Relaxed structures: In3Sn

Films of In3Sn with (010) faces were cut to different thicknesses. Each has the bulk's composition, and bare surfaces. Indices refer to the conventional cell of the ordered crystal (Cm). The in-plane lattice was held at the bulk's, and all atoms relaxed.

The (010) surface of In3Sn (Cm), 5.5 Å film, relaxed in PBEsol:
8
Lattice="4.9553 0.0052 0 -0.0403 8.364 0 0 0 15.7618" pbc="T T F"
In 4.46 5.547 6.279
Sn 1.977 6.989 6.281
In 0.462 2.85 6.749
In 2.931 1.352 6.781
In 2.911 5.534 8.981
In 0.442 7.032 9.013
In 4.48 1.365 9.483
Sn 1.997 2.807 9.48

The (010) surface of In3Sn (Cm), 8.3 Å film, relaxed in PBEsol:
12
Lattice="4.9553 0.0052 0 -0.0403 8.364 0 0 0 18.5236" pbc="T T F"
In 4.741 2.631 6.436
Sn 2.634 6.888 6.647
In 0.207 5.413 6.708
In 2.236 1.361 6.931
In 4.117 1.184 9.262
Sn 1.133 3.517 9.262
In 3.435 5.402 9.262
In 1.17 7.527 9.262
In 2.236 1.361 11.592
In 0.207 5.413 11.815
Sn 2.634 6.888 11.877
In 4.741 2.631 12.088

The (010) surface of In3Sn (Cm), 11.0 Å film, relaxed in PBEsol:
16
Lattice="4.9553 0.0052 0 -0.0403 8.364 0 0 0 21.2853" pbc="T T F"
In 2.667 1.447 6.527
In 0.197 2.786 6.56
In 4.728 5.569 6.644
Sn 2.235 6.999 6.782
In 4.211 1.212 9.179
Sn 1.767 2.918 9.241
In 3.196 5.409 9.318
In 0.659 7.137 9.338
In 0.679 2.955 11.948
In 3.216 1.227 11.967
Sn 1.747 7.1 12.045
In 4.191 5.394 12.106
Sn 2.255 2.817 14.503
In 4.749 1.387 14.642
In 0.177 6.968 14.725
In 2.646 5.629 14.758
